Crystal record: Cs2BaZrS4 (P-3m1)

This crystal was modelled from Cs2BaHfS4 (P-3m1; itself made from CsTmS2 by substitution) by replacing Hf by Zr.

PBE: plane-wave DFT (VASP), gave the structure
PET-OMat-S: machine-learned potential, relaxed for itself
r2SCAN: meta-GGA DFT (GPAW), at the PBE geometry

Computing times, on virtual CPUs of a shared server
Method | k-points | One run
PBE (VASP) | 11×11×2 | not given
r2SCAN (GPAW) | 11×11×2 | 4.2 min on 8 CPUs
PET-OMat-S | n/a | under 1 s on 1 CPU
One run is the wall time to compute the 8-atom cell from scratch, at fixed geometry with those k-points, plus any analysis of its bands, orbitals and charges, which differs between methods.

The density of states is a broadened average over interpolated bands, and can be 20% or more from the value at the Fermi level itself. The formation energy's elemental references include the S8 molecule.

Method | Formation energy (eV/atom) | Volume per atom (Å³) | Bulk modulus (GPa) | Density of states at E_F (states/eV per atom)
PBE | −1.297 | 31.52 | n/a | 1.01
PET-OMat-S | −1.315 | 31.58 | 26 | n/a
r2SCAN | n/a | n/a | n/a | 0.80

It has no band gap in PBE, and the states at the Fermi level are mainly Zr d and S p.

At 0 K, PET-OMat-S finds no imaginary vibration in a supercell of 32 atoms.

The crystal is trigonal (P-3m1). Its primitive cell in JSON:
{"lattice_angstrom": [[2.0652, -3.5771, 0.0], [2.0652, 3.5771, 0.0], [0.0, 0.0, 17.068]], "species": ["S", "S", "S", "S", "Cs", "Cs", "Ba", "Zr"], "fractional": [[0.6667, 0.3333, 0.9248], [0.3333, 0.6667, 0.0752], [0.3333, 0.6667, 0.3829], [0.6667, 0.3333, 0.6171], [0.6667, 0.3333, 0.2511], [0.3333, 0.6667, 0.7489], [0.0, 0.0, 0.5], [0.0, 0.0, 0.0]]}